Relaxed structures: MnTe

One point defect at a time was put into MnTe: Te vacancy; Mn interstitial; C interstitial. The perfect cell has 32 atoms. Its lattice was held, and the atoms relaxed.

MnTe (P63/mmc), spin-polarized, not the ground state, relaxed in PBEsol (Quantum ESPRESSO):
{"group": "P6_3/mmc", "cell": {"a": 4.143, "c": 5.706}, "sites": [["Mn", "2a", 0, 0, 0], ["Te", "2d", "1/3", "2/3", 0.75]]}

A neutral Te vacancy in MnTe (P63/mmc), 32-atom cell, spin-polarized, not the ground state, relaxed in PBEsol (Quantum ESPRESSO):
{"group": "P-6m2", "cell": {"a": 8.285, "c": 11.412}, "sites": [["Mn", "2h", "1/3", "2/3", 0.1234], ["Mn", "2h", "1/3", "2/3", 0.3671], ["Mn", "6n", 0.3308, 0.1654, 0.3747], ["Mn", "6n", 0.3482, 0.1741, 0.1258], ["Te", "1b", 0, 0, 0.5], ["Te", "2i", "2/3", "1/3", 0.2567], ["Te", "3j", 0.5005, 0.0011, 0], ["Te", "3k", 0.006, 0.503, 0.5], ["Te", "6n", 0.1618, 0.3237, 0.2386]]}

A neutral Mn interstitial in MnTe (P63/mmc), 32-atom cell, spin-polarized, not the ground state, relaxed in PBEsol (Quantum ESPRESSO):
{"group": "P-6m2", "cell": {"a": 8.285, "c": 11.412}, "sites": [["Mn", "1a", 0, 0, 0], ["Mn", "2h", "1/3", "2/3", 0.1388], ["Mn", "2h", "1/3", "2/3", 0.377], ["Mn", "6n", 0.3309, 0.1654, 0.3734], ["Mn", "6n", 0.3364, 0.1682, 0.1212], ["Te", "1e", "2/3", "1/3", 0], ["Te", "1f", "2/3", "1/3", 0.5], ["Te", "2g", 0, 0, 0.2379], ["Te", "3j", 0.1779, 0.3559, 0], ["Te", "3k", 0.1645, 0.329, 0.5], ["Te", "6n", 0.5024, 0.0049, 0.251]]}

A neutral C interstitial in MnTe (P63/mmc), 32-atom cell, spin-polarized, not the ground state, relaxed in PBEsol (Quantum ESPRESSO):
{"group": "Amm2", "cell": {"a": 11.412, "b": 8.285, "c": 14.351}, "sites": [["C", "2a", 0, 0, 0.9425], ["Mn", "4c", 0.1215, 0, 0.0217], ["Mn", "4c", 0.1235, 0, 0.4982], ["Mn", "4c", 0.3706, 0, 0.496], ["Mn", "4c", 0.3725, 0, 0.0044], ["Mn", "8f", 0.1316, 0.2437, 0.2483], ["Mn", "8f", 0.3758, 0.2443, 0.7551], ["Te", "2a", 0, 0, 0.3309], ["Te", "2a", 0, 0, 0.7962], ["Te", "2b", 0.5, 0, 0.3366], ["Te", "2b", 0.5, 0, 0.84], ["Te", "4c", 0.2557, 0, 0.6633], ["Te", "4c", 0.26, 0, 0.1733], ["Te", "4d", 0, 0.244, 0.5903], ["Te", "4e", 0.5, 0.2477, 0.5838], ["Te", "8f", 0.2384, 0.2391, 0.9195]]}
